Relaxed structures: Bi4Ta2O11

In Bi4Ta2O11, one Bi atom in 8 (site 3 of 4) was replaced by Si or Ge. All runs used one cell of 34 atoms, in which the atoms and the lattice relaxed.

Bi4Ta2O11 (P-1), relaxed in PBEsol:
{"group": "P-1", "cell": {"a": 6.574, "b": 7.655, "c": 9.889, "alpha": 78.89, "beta": 89.78, "gamma": 89.93}, "sites": [["Bi", "2i", 0.0628, 0.0472, 0.318], ["Bi", "2i", 0.1164, 0.5447, 0.3328], ["Bi", "2i", 0.2532, 0.8716, 0.0209], ["Bi", "2i", 0.2581, 0.3719, 0.021], ["O", "2i", 0.0435, 0.0934, 0.1033], ["O", "2i", 0.0888, 0.6073, 0.1165], ["O", "2i", 0.1278, 0.258, 0.6497], ["O", "2i", 0.1282, 0.6597, 0.6651], ["O", "2i", 0.2833, 0.2702, 0.2626], ["O", "2i", 0.2865, 0.8515, 0.2636], ["O", "2i", 0.3339, 0.9466, 0.7117], ["O", "2i", 0.3873, 0.1676, 0.8965], ["O", "2i", 0.4072, 0.6384, 0.901], ["O", "2i", 0.4777, 0.4528, 0.6877], ["O", "2i", 0.4976, 0.7827, 0.5003], ["Ta", "2i", 0.4089, 0.2022, 0.6899], ["Ta", "2i", 0.4125, 0.7032, 0.6878]]}

Si substituting for Bi (site 3 of 4) in Bi4Ta2O11 (P-1), 1 in 8, relaxed in PBEsol (doubtful: the result may have an error that comes from the set-up or the analysis):
34
Lattice="6.5721 0.0102 -0.1749 0.0237 7.5886 0.1482 -0.2115 2.0755 9.8169" pbc="T T T"
O 3.87 3.03 0.939
O 4.385 6.492 1.008
Si 0.763 6.822 1.059
O 0.025 0.656 1.422
O 0.371 5.218 1.381
O 2.092 6.972 1.997
O 1.785 2.641 2.654
O 4.4 1.016 2.814
Ta 3.872 6.661 2.884
Ta 3.661 2.867 3.052
O 3.49 4.783 3.085
O 5.725 3.202 3.203
Bi 0.652 4.746 3.454
Bi 0.089 1.161 3.553
O 5.677 6.344 3.602
O 2.882 6.991 4.616
O 3.341 2.659 4.884
O 0.747 3.277 6.306
O 3.084 4.837 6.389
Bi 5.675 4.893 6.443
O 0.735 6.349 6.495
Ta 2.63 6.752 6.495
Ta 2.609 2.966 6.711
Bi 6.227 8.636 6.813
O 2.169 8.628 6.886
O 4.568 6.996 7.01
O 4.55 2.527 7.284
O 2.416 3.362 8.641
O 5.887 4.835 8.578
O 2.542 6.453 8.624
O 0.051 9.091 9.322
Bi 4.682 2.983 9.503
Bi 4.555 6.737 9.499
Bi 1.543 4.946 9.818

Si substituting for Bi (site 3 of 4) in Bi4Ta2O11 (P-1), 1 in 8, relaxed in r2SCAN (doubtful: the result may have an error that comes from the set-up or the analysis):
34
Lattice="6.6277 0.0166 -0.2044 0.0316 7.5885 0.1846 -0.2538 2.1214 9.8757" pbc="T T T"
O 3.855 3.076 0.959
O 4.483 6.401 1.047
Si 0.831 6.908 1.123
O -0.026 0.63 1.537
O 0.48 5.326 1.483
O 2.232 7.169 1.876
O 1.774 2.632 2.717
O 4.396 1.042 2.852
Ta 3.884 6.673 2.889
Ta 3.623 2.89 3.081
O 3.418 4.817 3.09
O 5.733 3.248 3.15
Bi 0.591 4.778 3.529
Bi 0.013 1.221 3.607
O 5.66 6.34 3.656
O 2.825 6.984 4.616
O 3.398 2.71 4.925
O 0.76 3.282 6.329
O 3.11 4.85 6.435
Bi 5.686 4.946 6.466
Ta 2.627 6.765 6.496
O 0.741 6.334 6.565
Ta 2.592 2.978 6.738
O 2.204 8.631 6.917
Bi 6.211 8.64 6.894
O 4.592 6.99 6.967
O 4.548 2.47 7.36
O 5.881 4.815 8.583
O 2.426 3.422 8.658
O 2.576 6.492 8.673
Bi 4.731 2.997 9.518
O 0.055 9.25 9.468
Bi 4.542 6.761 9.596
Bi 1.561 4.983 9.829

Si substituting for Bi (site 3 of 4) in Bi4Ta2O11 (P-1), 1 in 8, relaxed in HSE06 (doubtful: the result may have an error that comes from the set-up or the analysis):
34
Lattice="6.6304 0.0107 -0.1994 0.0247 7.588 0.1777 -0.2467 2.1113 9.9356" pbc="T T T"
O 3.84 3.086 0.966
O 4.428 6.376 1.05
Si 0.797 6.913 1.151
O 6.555 0.627 1.371
O 0.44 5.333 1.501
O 2.187 7.168 1.922
O 1.749 2.623 2.739
O 4.358 1.04 2.878
Ta 3.856 6.663 2.895
Ta 3.581 2.89 3.098
O 5.702 3.243 3.148
O 3.38 4.812 3.093
Bi 0.533 4.783 3.529
Bi -0.04 1.24 3.599
O 5.631 6.329 3.647
O 2.848 6.949 4.66
O 3.392 2.725 4.942
O 0.798 3.255 6.386
O 3.159 4.838 6.494
Bi 5.719 4.958 6.533
Ta 2.667 6.75 6.533
O 0.781 6.327 6.632
Ta 2.619 2.965 6.766
Bi 6.231 8.622 6.938
O 4.636 6.969 6.997
O 2.263 8.614 6.955
O 4.59 2.447 7.391
O 5.887 4.779 8.631
O 2.478 3.421 8.691
O 2.62 6.477 8.726
Bi 4.779 2.988 9.523
O 0.071 9.246 9.547
Bi 4.543 6.759 9.691
Bi 1.618 4.964 9.849

Ge substituting for Bi (site 3 of 4) in Bi4Ta2O11 (P-1), 1 in 8, spin-polarized, relaxed in PBEsol:
34
Lattice="6.524 0.0058 -0.0668 0.0172 7.618 0.0236 -0.0566 1.9258 9.7306" pbc="T T T"
Bi 1.658 2.905 0.082
Ge 1.204 6.754 0.604
O 3.836 2.933 0.921
O 4.038 6.536 0.99
O 0.229 0.717 1.085
O 0.564 5.073 1.17
O 1.862 6.977 2.493
O 1.854 2.543 2.576
O 4.403 0.953 2.736
Ta 3.822 2.843 3.003
O 3.442 4.749 3.015
Ta 3.891 6.666 2.956
O 5.746 3.201 3.11
Bi 0.402 1.02 3.179
Bi 0.786 4.787 3.284
O 5.701 6.297 3.478
O 3.375 2.579 4.831
O 3.172 6.973 4.761
O 0.812 3.219 6.233
O 3.13 4.784 6.434
Bi 5.738 4.776 6.462
O 0.805 6.326 6.46
Ta 2.695 6.695 6.605
Ta 2.669 2.889 6.653
Bi 6.211 8.587 6.709
O 2.177 8.596 6.846
O 4.65 7.017 7.147
O 4.622 2.521 7.213
O 2.474 3.192 8.611
O 5.926 4.69 8.57
O 2.625 6.406 8.638
O 6.338 8.636 8.821
Bi 4.686 2.841 9.513
Bi 4.694 6.664 9.498

Ge substituting for Bi (site 3 of 4) in Bi4Ta2O11 (P-1), 1 in 8, spin-polarized, relaxed in r2SCAN:
34
Lattice="6.5586 0.0097 -0.0584 0.0217 7.6306 0.011 -0.0428 1.9127 9.7814" pbc="T T T"
Bi 1.706 2.925 0.052
Ge 1.172 6.783 0.609
O 3.839 2.963 0.922
O 4.106 6.495 1.017
O 0.199 0.699 1.113
O 0.559 5.127 1.179
O 1.881 7.013 2.474
O 1.871 2.539 2.587
O 4.371 0.953 2.759
Ta 3.836 2.852 3.022
O 3.439 4.755 3.04
Ta 3.91 6.675 2.958
O 5.766 3.212 3.072
Bi 0.449 1.032 3.185
Bi 0.748 4.804 3.275
O 5.714 6.31 3.5
O 3.163 6.962 4.78
O 3.416 2.594 4.857
O 0.851 3.208 6.273
O 3.177 4.782 6.48
Bi 5.827 4.765 6.501
O 0.842 6.311 6.566
Ta 2.748 6.692 6.625
Ta 2.706 2.879 6.682
Bi 6.249 8.568 6.757
O 2.234 8.598 6.876
O 4.692 7.018 7.174
O 4.653 2.479 7.26
O 2.515 3.225 8.639
O 5.954 4.618 8.595
O 2.68 6.409 8.695
O 6.402 8.673 8.859
Bi 4.745 2.833 9.531
Bi 4.717 6.65 9.564

Ge substituting for Bi (site 3 of 4) in Bi4Ta2O11 (P-1), 1 in 8, spin-polarized, relaxed in HSE06:
34
Lattice="6.5664 0.009 -0.0202 0.0211 7.6202 0.0081 0.0147 1.906 9.8562" pbc="T T T"
Bi 1.765 2.925 0.047
Ge 1.152 6.779 0.641
O 3.827 2.99 0.951
O 0.186 0.697 1.125
O 4.082 6.445 1.053
O 0.54 5.124 1.181
O 1.852 6.998 2.502
O 1.864 2.516 2.631
O 4.325 0.945 2.799
Ta 3.878 6.659 2.978
Ta 3.801 2.848 3.069
O 5.745 3.189 3.081
O 3.41 4.74 3.094
Bi 0.402 1.043 3.179
Bi 0.68 4.801 3.26
O 5.687 6.299 3.508
O 3.172 6.93 4.832
O 3.452 2.602 4.914
O 0.939 3.202 6.403
O 3.272 4.774 6.555
Bi 5.95 4.763 6.62
O 0.929 6.309 6.69
Ta 2.851 6.678 6.68
Ta 2.802 2.872 6.753
Bi 6.363 8.541 6.879
O 2.334 8.585 6.951
O 4.77 7.013 7.23
O 4.736 2.462 7.337
O 2.628 3.242 8.718
O 6 4.592 8.697
O 2.773 6.388 8.777
O 6.473 8.682 8.967
Bi 4.832 2.828 9.581
Bi 4.765 6.639 9.668
